Orthorhombic Ga4BNAs4 from first principles

This crystal was modelled from Ga4BPAs4 (Imm2; itself made from GaAs by substitution) by replacing P by N.

r2SCAN: meta-GGA DFT (VASP), gave the structure
PBEsol: plane-wave DFT (VASP), relaxed for itself
PET-OMAD-S: machine-learned potential, relaxed for itself

Computing times, on virtual CPUs of a shared AMD EPYC server
Method | k-points | One run
r2SCAN (VASP) | 9×9×9 | 3.6 min on 12 CPUs
PBEsol (VASP) | 9×9×9 | 3.5 min on 8 CPUs
SCAN+rVV10 (VASP) | 9×9×9 | 8.1 min on 6 CPUs
PET-OMAD-S | n/a | under 1 s on 1 CPU
One run is the wall time to compute the 10-atom cell from scratch, at fixed geometry with those k-points, plus any analysis of its bands, orbitals and charges, which differs between methods.

A machine-learned potential finds that this structure, once disturbed, distorts and gains at least 231 meV per atom. The density of states is a broadened average over interpolated bands, and can be 20% or more from the value at the Fermi level itself.

Method | Formation energy (eV/atom) | Volume per atom (Å³) | Density of states at E_F (states/eV per atom)
r2SCAN | −0.050 | 18.55 | 0.08
PBEsol | 0.040 | 18.39 | 0.11
PET-OMAD-S | 0.027 | 18.34 | n/a

It has no band gap in r2SCAN.

At 0 K, PET-OMAD-S finds it unstable, with imaginary vibration at the zone centre (down to 626i cm⁻¹).

data_Ga4BNAs4
_symmetry_space_group_name_H-M 'Imm2'
_symmetry_Int_Tables_number 44
_cell_length_a 3.696
_cell_length_b 3.768
_cell_length_c 26.634
_cell_angle_alpha 90
_cell_angle_beta 90
_cell_angle_gamma 90
loop_
_atom_site_label
_atom_site_fract_x
_atom_site_fract_y
_atom_site_fract_z
B1 0 0 0.1885
N1 0 0.5 0.1582
Ga1 0 0 0.01
Ga2 0 0 0.6222
Ga3 0 0 0.7847
Ga4 0 0 0.3972
As1 0.5 0 0.2285
As2 0 0.5 0.3411
As3 0.5 0 0.4537
As4 0.5 0 0.066